Ba4AsP11 (P1)

This crystal was built from BaP3 (P21/c) by replacing 8.33% of the P by As in an ordered pattern.

How was it computed?
Our DFT code relaxed the cell in HSE06, with our DFT code's soft PAW datasets, plane waves to 420 eV, Gaussian smearing of 0.02 eV, and energies, forces and stresses corrected to twice the k-points along each axis by r2SCAN's change. A copy was also relaxed with r2SCAN (our DFT code) and the machine-learned potential PET-MAD-S 1.6.

Computing times, on virtual CPUs of a shared AMD EPYC server
Method | k-points | One run
HSE06 (our DFT code) | 3×2×2 | 2.6 min on 1 CPU
r2SCAN (our DFT code) | 4×3×3 | 2.2 min on 1 CPU
TASK (GPAW) | 4×3×3 | not given
PET-MAD-S 1.6 | n/a | under 1 s on 1 CPU
One run is the wall time to compute the 16-atom cell from scratch, at fixed geometry with those k-points, plus any analysis of its bands, orbitals and charges, which differs between methods. Semilocal runs correct the energies, forces and stresses of HSE06 (our DFT code) for a coarse k-mesh, and a single run's time leaves them out.

The formation energy's elemental references include orthorhombic P. The HSE06 k-mesh is coarse, which can put its gap about 0.05 eV off.

Where are the atoms?
The crystal is triclinic (P1). Its primitive cell in POSCAR format:
Ba4AsP11
1.0
6.5415 -0.0292 -0.0162
-0.0342 7.8752 0.0221
-2.134 0.0324 7.9419
As P Ba
1 11 4
Direct
0.1954 0.7235 0.5412
0.8015 0.2741 0.4571
0.7979 0.2264 0.9576
0.2011 0.7747 0.0448
0.3147 0.5437 0.1849
0.6859 0.4544 0.8109
0.6875 0.0441 0.3158
0.3124 0.9655 0.6923
0.4753 0.6269 0.4421
0.5382 0.3686 0.5518
0.5366 0.1302 0.0572
0.4625 0.8726 0.9476
0.1867 0.1107 0.3054
0.8061 0.8922 0.6962
0.811 0.6067 0.1871
0.1872 0.3858 0.8079

What does the calculation predict?
Property | HSE06 | r2SCAN | PET-MAD-S 1.6
Band gap (eV) | 2.04 | 1.59 | n/a
Formation energy (eV/atom) | −0.770 | −0.821 | −0.809
Volume per atom (Å³) | 25.55 | 25.75 | 25.64
Bulk modulus (GPa) | n/a | n/a | 39

In HSE06 the gap is indirect.

What is known of its stability?
At 0 K, HSE06 finds no imaginary vibration at the zone centre.